Relaxed structures: ScInN2

One point defect at a time was put into ScInN2: Sc-on-In antisite; N interstitial. The perfect cell has 36 atoms. Its lattice was held, and the atoms relaxed.

A neutral Sc-on-In antisite in ScInN2 (P3m1), 36-atom cell, relaxed in PBEsol (VASP):
{"group": "R3m", "cell": {"a": 10.607, "c": 16.384}, "sites": [["In", "3a", 0, 0, 0.4991], ["In", "3a", 0, 0, 0.8349], ["In", "18c", 0.0006, 0.3336, 0.1657], ["N", "3a", 0, 0, 0.2915], ["N", "3a", 0, 0, 0.6321], ["N", "3a", 0, 0, 0.9693], ["N", "9b", 0.109, 0.2179, 0.1264], ["N", "9b", 0.1107, 0.2213, 0.7924], ["N", "9b", 0.1109, 0.2218, 0.457], ["N", "18c", 0.0002, 0.333, 0.6323], ["Sc", "3a", 0, 0, 0.1632], ["Sc", "9b", 0.11, 0.555, 0.665], ["Sc", "9b", 0.1104, 0.2209, 0.3285], ["Sc", "9b", 0.1109, 0.2217, 0.6645]]}

A neutral N interstitial in ScInN2 (P3m1), 36-atom cell, spin-polarized, relaxed in PBEsol (VASP):
37
Lattice="0 6.124 5.4612 -5.3035 3.062 -5.4612 -5.3035 -3.062 5.4612" pbc="T T T"
In -5.272 3.12 -2.683
N -8.094 2.687 -1.07
N -5.214 3.117 -0.514
Sc -5.299 1.073 -0.055
Sc -1.697 1.094 -0.128
Sc -8.814 0.996 0.005
Sc -3.502 4.14 0.012
Sc -6.99 4.156 0.005
Sc -5.284 7.189 -0.018
N -1.644 1.105 1.937
N -5.243 1.041 2.055
N -8.795 1.058 2.11
N -7.034 4.108 2.11
N -3.514 4.128 2.124
N -5.299 7.197 2.098
In -3.415 -0.014 2.289
In -7.024 0.056 2.747
In -5.281 3.076 2.747
In -1.746 3.08 2.742
In -8.812 3.101 2.757
In -7.058 6.151 2.778
In -3.531 6.176 2.762
N -7.062 0.074 4.912
N -5.315 3.1 4.912
N -1.718 3.089 4.896
N -7.026 6.101 4.947
N -8.828 3.111 4.951
N -3.509 6.164 4.974
N -3.654 0.124 5.287
Sc -3.516 4.067 5.333
Sc -7.056 4.108 5.473
Sc -5.39 1.126 5.562
N -3.499 4.016 7.398
N -5.296 1.071 7.625
N -7.052 4.123 7.585
In -5.26 3.117 8.203
N -5.254 3.088 10.357
